CoRh3Te4Br4 (R3m)

CoRh3Te4Br4 was derived from CoTeBr (R3m) by replacing 75% of the Co by Rh in an ordered pattern.

How was it computed?
r2SCAN+rVV10: meta-GGA DFT (our DFT code), gave the structure
HSE06: hybrid DFT (VASP), at the r2SCAN+rVV10 geometry
rVV10: plane-wave DFT (our DFT code), relaxed for itself

Computing times, on virtual CPUs of a shared AMD EPYC server
Method | k-points | One run
r2SCAN+rVV10 (our DFT code) | 4×4×4 | 90 s on 1 CPU
rVV10 (our DFT code) | 4×4×4 | 58 s on 1 CPU
r2SCAN+rVV10 (our DFT code, second run) | 4×4×4 | 51 s on 1 CPU
HLE17 (VASP) | 4×4×4 | not given
HSE06 (VASP) | 2×2×2 | not given
HISS (our DFT code) | 2×2×2 | 71 s on 1 CPU
One run is the wall time to compute the 12-atom cell from scratch, at fixed geometry with those k-points, plus any analysis of its bands, orbitals and charges, which differs between methods. Semilocal runs correct the energies, forces and stresses of HSE06 (VASP) and HISS (our DFT code) for a coarse k-mesh, and a single run's time leaves them out.

The properties listed below are for a state with no moment on Co. Spin-orbit coupling is left out of the properties listed below, though the crystal holds Te. The formation energy's elemental references include the Br2 molecule. The HSE06 k-mesh is coarse, which can put its gap about 0.05 eV off.

Where are the atoms?
The crystal is trigonal, R3m (No. 160, hexagonal axes), with a = 7.402 Å, c = 18.840 Å. Its sites are Rh 9b (0.1661, 0.3323, 0.3319); Co 3a (0, 0, 0.9999); Br 9b (0.1606, 0.3212, 0.0787), 3a (0, 0, 0.7492); Te 9b (0.5038, 0.0076, 0.2586), 3a (0, 0, 0.2567).

What does the calculation predict?
Property | r2SCAN+rVV10 | HSE06 | rVV10
Band gap (eV) | 1.02 | 1.49 | 0.60
Formation energy (eV/atom) | −0.577 | n/a | −0.491
Volume per atom (Å³) | 24.83 | n/a | 25.61
Bulk modulus (GPa) | 34 | n/a | 36
Harmonic-mean electron mass (m_e) | 0.599 | 0.513 | 0.723
Harmonic-mean hole mass (m_e) | n/a | 1.00 | 1.02

In r2SCAN+rVV10 the gap is indirect; the valence edge is mainly Te p and Br p. HLE17 in the program VASP disagrees on the harmonic-mean hole mass, giving 1.68 m_e.

What is known of its stability?
At 0 K, rVV10 finds no imaginary vibration at the zone centre. Its r2SCAN+rVV10 energy of mixing from CoTeBr and RhTeBr in the R3m structure is +4 meV/atom.